Relaxed structures: Ti2InN

In Ti2InN, one Ti atom in 16 was replaced by Sb or Ta. All runs used one cell of 32 atoms, in which the atoms and the lattice relaxed.

Sb substituting for Ti in Ti2InN (P63/mmc), 1 in 16, relaxed in r2SCAN:
{"group": "P3m1", "cell": {"a": 6.166, "c": 14.496}, "sites": [["In", "1a", 0, 0, 0.2477], ["In", "1c", "2/3", "1/3", 0.7448], ["In", "3d", 0.0031, 0.5015, 0.246], ["In", "3d", 0.1751, 0.3502, 0.7695], ["N", "1b", "1/3", "2/3", 0.0041], ["N", "1b", "1/3", "2/3", 0.4944], ["N", "3d", 0.3333, 0.1667, 0.0062], ["N", "3d", 0.3532, 0.1766, 0.4794], ["Sb", "1a", 0, 0, 0.622], ["Ti", "1a", 0, 0, 0.9299], ["Ti", "1c", "2/3", "1/3", 0.0822], ["Ti", "1c", "2/3", "1/3", 0.405], ["Ti", "3d", 0.1655, 0.3311, 0.4151], ["Ti", "3d", 0.1672, 0.3343, 0.0814], ["Ti", "3d", 0.5025, 0.005, 0.9281], ["Ti", "3d", 0.5052, 0.0104, 0.5643]]}

Sb substituting for Ti in Ti2InN (P63/mmc), 1 in 16, relaxed in PBEsol:
{"group": "P3m1", "cell": {"a": 6.149, "c": 14.243}, "sites": [["In", "1a", 0, 0, 0.2479], ["In", "1c", "2/3", "1/3", 0.7456], ["In", "3d", 0.0027, 0.5014, 0.2461], ["In", "3d", 0.1748, 0.3497, 0.7673], ["N", "1b", "1/3", "2/3", 0.0034], ["N", "1b", "1/3", "2/3", 0.4953], ["N", "3d", 0.3328, 0.1664, 0.0051], ["N", "3d", 0.3514, 0.1757, 0.4824], ["Sb", "1a", 0, 0, 0.6158], ["Ti", "1a", 0, 0, 0.9285], ["Ti", "1c", "2/3", "1/3", 0.0807], ["Ti", "1c", "2/3", "1/3", 0.4072], ["Ti", "3d", 0.1661, 0.3322, 0.4163], ["Ti", "3d", 0.167, 0.3339, 0.0798], ["Ti", "3d", 0.502, 0.004, 0.9285], ["Ti", "3d", 0.5038, 0.0076, 0.5663]]}

Sb substituting for Ti in Ti2InN (P63/mmc), 1 in 16, relaxed in r2SCAN+SOC:
{"group": "P3m1", "cell": {"a": 6.167, "c": 14.489}, "sites": [["In", "1a", 0, 0, 0.2477], ["In", "1c", "2/3", "1/3", 0.7449], ["In", "3d", 0.0032, 0.5016, 0.2459], ["In", "3d", 0.1752, 0.3503, 0.7694], ["N", "1b", "1/3", "2/3", 0.0041], ["N", "1b", "1/3", "2/3", 0.4944], ["N", "3d", 0.3333, 0.1666, 0.0062], ["N", "3d", 0.3531, 0.1765, 0.4795], ["Sb", "1a", 0, 0, 0.6222], ["Ti", "1a", 0, 0, 0.9298], ["Ti", "1c", "2/3", "1/3", 0.0822], ["Ti", "1c", "2/3", "1/3", 0.4049], ["Ti", "3d", 0.1655, 0.3311, 0.4151], ["Ti", "3d", 0.1672, 0.3343, 0.0814], ["Ti", "3d", 0.5026, 0.0051, 0.9281], ["Ti", "3d", 0.5052, 0.0105, 0.5643]]}

Sb substituting for Ti in Ti2InN (P63/mmc), 1 in 16, relaxed in HSE06:
{"group": "P3m1", "cell": {"a": 6.113, "c": 14.563}, "sites": [["In", "1a", 0, 0, 0.2482], ["In", "1c", "2/3", "1/3", 0.7431], ["In", "3d", 0.0027, 0.5014, 0.2462], ["In", "3d", 0.1741, 0.3482, 0.7701], ["N", "1b", "1/3", "2/3", 0.0047], ["N", "1b", "1/3", "2/3", 0.4934], ["N", "3d", 0.3335, 0.1667, 0.0071], ["N", "3d", 0.3537, 0.1768, 0.4785], ["Sb", "1a", 0, 0, 0.6214], ["Ti", "1a", 0, 0, 0.9312], ["Ti", "1c", "2/3", "1/3", 0.0829], ["Ti", "1c", "2/3", "1/3", 0.4045], ["Ti", "3d", 0.1656, 0.3311, 0.4153], ["Ti", "3d", 0.1675, 0.335, 0.0824], ["Ti", "3d", 0.5029, 0.0058, 0.9279], ["Ti", "3d", 0.5051, 0.0101, 0.5628]]}

Ta substituting for Ti in Ti2InN (P63/mmc), 1 in 16, relaxed in r2SCAN:
{"group": "P3m1", "cell": {"a": 6.137, "c": 14.074}, "sites": [["In", "1a", 0, 0, 0.2494], ["In", "1c", "2/3", "1/3", 0.7506], ["In", "3d", 0.1675, 0.3351, 0.7517], ["In", "3d", 0.5, 0, 0.2494], ["N", "1b", "1/3", "2/3", 0.0002], ["N", "1b", "1/3", "2/3", 0.4993], ["N", "3d", 0.3335, 0.1667, 0.0005], ["N", "3d", 0.3357, 0.1679, 0.4978], ["Ta", "1a", 0, 0, 0.5826], ["Ti", "1a", 0, 0, 0.9214], ["Ti", "1c", "2/3", "1/3", 0.0794], ["Ti", "1c", "2/3", "1/3", 0.4197], ["Ti", "3d", 0.0014, 0.5007, 0.5805], ["Ti", "3d", 0.1667, 0.3334, 0.0795], ["Ti", "3d", 0.1673, 0.3346, 0.4189], ["Ti", "3d", 0.5001, 0.0003, 0.921]]}

Ta substituting for Ti in Ti2InN (P63/mmc), 1 in 16, relaxed in PBEsol:
{"group": "P3m1", "cell": {"a": 6.103, "c": 13.95}, "sites": [["In", "1a", 0, 0, 0.2493], ["In", "1c", "2/3", "1/3", 0.7507], ["In", "3d", 0, 0.5, 0.2493], ["In", "3d", 0.1676, 0.3352, 0.7519], ["N", "1b", "1/3", "2/3", 0.0002], ["N", "1b", "1/3", "2/3", 0.4994], ["N", "3d", 0.3334, 0.1667, 0.0004], ["N", "3d", 0.3361, 0.1681, 0.4979], ["Ta", "1a", 0, 0, 0.5823], ["Ti", "1a", 0, 0, 0.9216], ["Ti", "1c", "2/3", "1/3", 0.0791], ["Ti", "1c", "2/3", "1/3", 0.4198], ["Ti", "3d", 0.0012, 0.5006, 0.5801], ["Ti", "3d", 0.1667, 0.3334, 0.0791], ["Ti", "3d", 0.1673, 0.3347, 0.4191], ["Ti", "3d", 0.5001, 0.0002, 0.9214]]}

Ta substituting for Ti in Ti2InN (P63/mmc), 1 in 16, relaxed in r2SCAN+SOC:
{"group": "P3m1", "cell": {"a": 6.137, "c": 14.068}, "sites": [["In", "1a", 0, 0, 0.2494], ["In", "1c", "2/3", "1/3", 0.7506], ["In", "3d", 0.1675, 0.3351, 0.7517], ["In", "3d", 0.5, 0, 0.2494], ["N", "1b", "1/3", "2/3", 0.0002], ["N", "1b", "1/3", "2/3", 0.4993], ["N", "3d", 0.3335, 0.1667, 0.0005], ["N", "3d", 0.3357, 0.1678, 0.4978], ["Ta", "1a", 0, 0, 0.5826], ["Ti", "1a", 0, 0, 0.9213], ["Ti", "1c", "2/3", "1/3", 0.0795], ["Ti", "1c", "2/3", "1/3", 0.4197], ["Ti", "3d", 0.0014, 0.5007, 0.5805], ["Ti", "3d", 0.1667, 0.3334, 0.0795], ["Ti", "3d", 0.1673, 0.3346, 0.4188], ["Ti", "3d", 0.5001, 0.0003, 0.9209]]}
